Relaxed structures: Zn3SSe2

Films of Zn3SSe2 with (100) faces were cut to different thicknesses. Each has the bulk's composition, and bare surfaces. Indices refer to the conventional cell of the ordered crystal (I-4m2). On the cubic axes of the simpler crystal in which S and Se aren't told apart, (100) is of the type {110}. The in-plane lattice was held at the bulk's, and all atoms relaxed.

Zn3SSe2 (I-4m2), relaxed in HSE06:
{"group": "I-4m2", "cell": {"a": 3.967, "c": 16.815}, "sites": [["S", "2d", 0, 0.5, 0.75], ["Se", "4f", 0, 0.5, 0.0861], ["Zn", "2a", 0, 0, 0], ["Zn", "4e", 0, 0, 0.3277]]}

The (100) surface of Zn3SSe2 (I-4m2), 3.9 Å film, relaxed in HSE06:
12
Lattice="3.9677 0 0 0 16.8073 0 0 0 14.9592" pbc="T T F"
Se 0 1.329 5.856
Se 0 7.524 6.096
Zn 1.984 2.473 6.563
Zn 0 5.393 7.162
Zn 1.984 8.302 7.198
S 0 12.797 7.222
S 1.984 4.393 7.738
Zn 1.984 13.797 7.797
Zn 0 16.706 7.761
Zn 0 10.876 8.396
Se 1.984 15.927 8.864
Se 1.984 9.732 9.103

The (100) surface of Zn3SSe2 (I-4m2), 3.9 Å film, relaxed in PBEsol:
12
Lattice="3.9204 0 0 0 16.6013 0 0 0 14.9592" pbc="T T F"
Se 0 1.322 5.856
Se 0 7.427 6.108
Zn 1.96 2.444 6.607
Zn 0 5.326 7.191
Zn 1.96 8.197 7.221
S 0 12.636 7.17
Zn 0 16.498 7.738
S 1.96 4.336 7.789
Zn 1.96 13.626 7.768
Zn 0 10.745 8.353
Se 1.96 15.728 8.852
Se 1.96 9.623 9.103

The (100) surface of Zn3SSe2 (I-4m2), 3.9 Å film, relaxed in r2SCAN:
12
Lattice="3.9407 0 0 0 16.7165 0 0 0 14.9592" pbc="T T F"
Se 0 1.334 5.867
Se 0 7.477 6.113
Zn 1.97 2.46 6.597
Zn 0 5.362 7.184
Zn 1.97 8.253 7.213
S 0 12.727 7.193
Zn 0 16.611 7.747
S 1.97 4.368 7.766
Zn 1.97 13.72 7.775
Zn 0 10.818 8.362
Se 1.97 15.835 8.847
Se 1.97 9.692 9.093

The (100) surface of Zn3SSe2 (I-4m2), 5.9 Å film, relaxed in HSE06:
18
Lattice="3.9677 0 0 0 16.8073 0 0 0 16.9184" pbc="T T F"
Se 0 1.494 6.312
Se 0 6.948 6.301
S 0 12.665 6.441
Zn 1.984 8.15 6.843
Zn 1.984 2.683 6.884
Zn 1.984 13.731 6.852
Zn 0 0.249 8.459
S 1.984 4.374 8.459
Zn 0 5.723 8.459
Se 1.984 9.96 8.459
Zn 0 11.452 8.459
Se 1.984 15.561 8.459
Zn 1.984 2.683 10.035
Zn 1.984 8.15 10.076
Zn 1.984 13.731 10.066
S 0 12.665 10.478
Se 0 1.494 10.606
Se 0 6.948 10.617

The (100) surface of Zn3SSe2 (I-4m2), 5.9 Å film, relaxed in PBEsol:
18
Lattice="3.9204 0 0 0 16.6013 0 0 0 16.9184" pbc="T T F"
Se 0 1.469 6.317
Se 0 6.85 6.309
S 0 12.502 6.446
Zn 1.96 2.641 6.933
Zn 1.96 8.035 6.894
Zn 1.96 13.551 6.903
Zn 0 0.274 8.459
S 1.96 4.339 8.459
Zn 0 5.669 8.459
Se 1.96 9.855 8.459
Zn 0 11.334 8.459
Se 1.96 15.392 8.459
Zn 1.96 2.641 9.986
Zn 1.96 8.035 10.024
Zn 1.96 13.551 10.015
S 0 12.502 10.473
Se 0 1.469 10.601
Se 0 6.85 10.61

The (100) surface of Zn3SSe2 (I-4m2), 5.9 Å film, relaxed in r2SCAN:
18
Lattice="3.9407 0 0 0 16.7165 0 0 0 16.9184" pbc="T T F"
Se 0 1.489 6.319
Se 0 6.907 6.309
S 0 12.596 6.448
Zn 1.97 2.664 6.911
Zn 1.97 8.095 6.872
Zn 1.97 13.65 6.882
Zn 0 0.261 8.459
S 1.97 4.358 8.459
Zn 0 5.697 8.459
Se 1.97 9.911 8.459
Zn 0 11.398 8.459
Se 1.97 15.487 8.459
Zn 1.97 2.664 10.008
Zn 1.97 8.095 10.046
Zn 1.97 13.65 10.037
S 0 12.596 10.471
Se 0 1.489 10.6
Se 0 6.907 10.609

The (100) surface of Zn3SSe2 (I-4m2), 7.8 Å film, relaxed in HSE06:
24
Lattice="3.9677 0 0 0 16.8073 0 0 0 18.8776" pbc="T T F"
Se 0 1.591 6.267
Se 0 6.899 6.314
S 0 12.628 6.344
Zn 1.984 13.659 6.844
Zn 1.984 2.686 7.027
Zn 1.984 8.062 6.957
Zn 0 0.157 8.232
Zn 0 11.362 8.283
Zn 0 5.65 8.41
Se 1.984 15.504 8.401
Se 1.984 9.907 8.499
S 1.984 4.336 8.616
S 0 12.74 10.262
Se 0 1.504 10.379
Se 0 7.1 10.476
Zn 1.984 14.054 10.467
Zn 1.984 2.958 10.594
Zn 1.984 8.56 10.645
Zn 0 11.089 11.851
Zn 0 16.466 11.921
Zn 0 5.255 12.033
S 1.984 4.225 12.534
Se 1.984 9.995 12.611
Se 1.984 15.302 12.564

The (100) surface of Zn3SSe2 (I-4m2), 7.8 Å film, relaxed in PBEsol:
24
Lattice="3.9204 0 0 0 16.6013 0 0 0 18.8776" pbc="T T F"
Se 0 1.583 6.284
Se 0 6.792 6.34
S 0 12.46 6.353
Zn 1.96 13.472 6.896
Zn 1.96 7.937 7.018
Zn 1.96 2.65 7.088
Zn 0 0.176 8.241
Zn 0 11.232 8.29
Zn 0 5.592 8.439
Se 1.96 15.327 8.405
Se 1.96 9.79 8.514
S 1.96 4.296 8.645
S 0 12.597 10.232
Se 0 1.49 10.364
Zn 1.96 13.893 10.439
Se 0 7.026 10.472
Zn 1.96 2.932 10.587
Zn 1.96 8.476 10.637
Zn 0 10.95 11.789
Zn 0 16.238 11.86
Zn 0 5.171 11.982
S 1.96 4.16 12.524
Se 1.96 15.092 12.538
Se 1.96 9.884 12.594

The (100) surface of Zn3SSe2 (I-4m2), 7.8 Å film, relaxed in r2SCAN:
24
Lattice="3.9407 0 0 0 16.7165 0 0 0 18.8776" pbc="T T F"
Se 0 1.594 6.283
Se 0 6.848 6.334
S 0 12.556 6.352
Zn 1.97 13.574 6.872
Zn 1.97 8 6.989
Zn 1.97 2.673 7.06
Zn 0 0.168 8.24
Zn 0 11.304 8.285
Zn 0 5.624 8.43
Se 1.97 15.428 8.398
Se 1.97 9.854 8.498
S 1.97 4.318 8.633
S 0 12.676 10.245
Se 0 1.496 10.379
Zn 1.97 13.983 10.448
Se 0 7.069 10.48
Zn 1.97 2.945 10.592
Zn 1.97 8.527 10.637
Zn 0 11.031 11.818
Zn 0 16.358 11.888
Zn 0 5.215 12.005
S 1.97 4.198 12.526
Se 1.97 15.206 12.544
Se 1.97 9.952 12.594
